Relaxed structures: TiRuIrAl

The outermost plane of Al on both faces of a (110) film of TiRuIrAl was replaced by Ga, In or Tl. The film has 20 atoms in its cell. They relaxed, at the in-plane lattice that an earlier step gave it.

A (110) film of TiRuIrAl, about 11 Å thick, relaxed in PBEsol:
20
Lattice="6.0365 0 0 0 4.2685 0 0 0 21.5449" pbc="T T F"
Al 0.019 2.134 6.38
Ti 3.01 2.134 6.517
Ir 1.461 0 6.619
Ru 4.586 0 6.603
Al 3.018 0 8.632
Ti 6.025 0 8.613
Ru 1.517 2.134 8.638
Ir 4.519 2.134 8.639
Ir 1.505 0 10.772
Ru 4.523 0 10.772
Ti 3.012 2.134 10.772
Al 6.036 2.134 10.772
Al 3.018 0 12.913
Ti 6.025 0 12.932
Ru 1.517 2.134 12.907
Ir 4.519 2.134 12.906
Ir 1.461 0 14.926
Ru 4.586 0 14.942
Ti 3.01 2.134 15.028
Al 0.019 2.134 15.165

A (110) film of TiRuIrAl, about 11 Å thick, with Ga for the outermost Al, relaxed in PBEsol:
20
Lattice="6.0365 0 0 0 4.2685 0 0 0 21.7871" pbc="T T F"
Ga 0.019 2.134 6.412
Ti 3.012 2.134 6.643
Ir 1.458 0 6.747
Ru 4.603 0 6.737
Ti 6.021 0 8.742
Al 3.016 0 8.752
Ru 1.516 2.134 8.757
Ir 4.513 2.134 8.765
Ir 1.504 0 10.894
Ru 4.52 0 10.894
Ti 3.009 2.134 10.894
Al 6.035 2.134 10.894
Al 3.016 0 13.035
Ti 6.021 0 13.046
Ru 1.516 2.134 13.03
Ir 4.513 2.134 13.023
Ir 1.458 0 15.04
Ru 4.603 0 15.05
Ti 3.012 2.134 15.145
Ga 0.019 2.134 15.375

A (110) film of TiRuIrAl, about 11 Å thick, with In for the outermost Al, relaxed in PBEsol:
20
Lattice="6.0365 0 0 0 4.2685 0 0 0 21.7871" pbc="T T F"
In 0.01 2.134 6.045
Ir 1.516 0 6.748
Ru 4.543 0 6.741
Ti 3.024 2.134 6.674
Ti 6.024 0 8.717
Al 3.016 0 8.786
Ru 1.506 2.134 8.754
Ir 4.518 2.134 8.77
Ir 1.497 0 10.894
Ru 4.528 0 10.894
Al 0 2.134 10.894
Ti 3.009 2.134 10.894
Al 3.016 0 13.001
Ru 1.506 2.134 13.033
Ir 4.518 2.134 13.017
Ti 6.024 0 13.07
Ir 1.516 0 15.04
Ru 4.543 0 15.046
Ti 3.024 2.134 15.113
In 0.01 2.134 15.742

A (110) film of TiRuIrAl, about 11 Å thick, with Tl for the outermost Al, relaxed in PBEsol:
20
Lattice="6.0365 0 0 0 4.2685 0 0 0 21.7871" pbc="T T F"
Tl 0.004 2.134 5.867
Ru 4.553 0 6.747
Ti 3.024 2.134 6.679
Ir 1.515 0 6.751
Ti 6.023 0 8.721
Al 3.016 0 8.784
Ru 1.506 2.134 8.751
Ir 4.515 2.134 8.771
Ir 1.499 0 10.894
Ru 4.525 0 10.894
Al 0 2.134 10.894
Ti 3.008 2.134 10.894
Al 3.016 0 13.003
Ru 1.506 2.134 13.036
Ir 4.515 2.134 13.017
Ti 6.023 0 13.066
Ir 1.515 0 15.036
Ru 4.553 0 15.04
Ti 3.024 2.134 15.108
Tl 0.004 2.134 15.92
